Crystal record: Hf2TaCoSi4 (Pmm2)

This crystal was derived from Hf2TiNiSi4 (Pmm2; itself made from TiSi by substitution) by replacing Ti by Ta, then replacing Ni by Co.

Method
Structure relaxed by r2SCAN in the program VASP. Relaxed separately: PBEsol (VASP) and the machine-learned potential MACE-MPA-0.

Computing times, on virtual CPUs of a shared Intel Xeon server
Method | k-points | One run
r2SCAN (VASP) | 10×5×8 | not given
r2SCAN (GPAW) | 10×5×8 | 3.4 min on 8 CPUs
PBEsol (VASP) | 10×5×8 | not given
r2SCAN-L (VASP) | 10×5×8 | not given
MACE-MPA-0 | n/a | under 1 s on 1 CPU
PBEsol+DMFT (w2dynamics) | 10×8×6 | not given
One run is the wall time to compute the 8-atom cell from scratch, at fixed geometry with those k-points, plus any analysis of its bands, orbitals and charges, which differs between methods. DMFT's k-points and times are for primitive cells, which can have fewer atoms, and one run covers its bands and all the iterations of its loop.

A machine-learned potential finds that this structure, once disturbed, distorts and gains at least 74 meV per atom. The properties listed below are for a state with no moment on Co. The density of states is a broadened average over interpolated bands, and can be 20% or more from the value at the Fermi level itself.

Properties
Property | Method and value
Formation energy (eV/atom) | r2SCAN gives −0.342, PBEsol gives −0.454, MACE-MPA-0 gives −0.355
Volume per atom (Å³) | r2SCAN gives 15.38, PBEsol gives 15.18, MACE-MPA-0 gives 15.47
Density of states at E_F (states/eV per atom) | r2SCAN gives 0.47, PBEsol gives 0.52

It has no band gap in r2SCAN, and the states at the Fermi level are mainly Hf d, Ta d and Co d. Dynamical mean-field theory (PBEsol+DMFT in w2dynamics; U = 7.3 eV and J = 0.88 eV on Co d) describes the paramagnet at 600 K. Such results depend on U and J. The paramagnet is a Fermi liquid. It has a mass enhancement of 1.1 and no large unscreened d moment.

Stability
At 0 K, MACE-MPA-0 finds it unstable against strain.

Structure
The crystal is orthorhombic (Pmm2). Its primitive cell in fractional coordinates:
a, b, c = 3.72, 6.848, 4.829 Å; α, β, γ = 90°, 90°, 90°
Si 0 0.7332 0.6336
Si 0 0.2668 0.6336
Si 0.5 0.2963 0.9937
Si 0.5 0.7037 0.9937
Ta 0.5 0.5 0.4644
Co 0 0.5 0.9847
Hf 0.5 0 0.6002
Hf 0 0 0.1022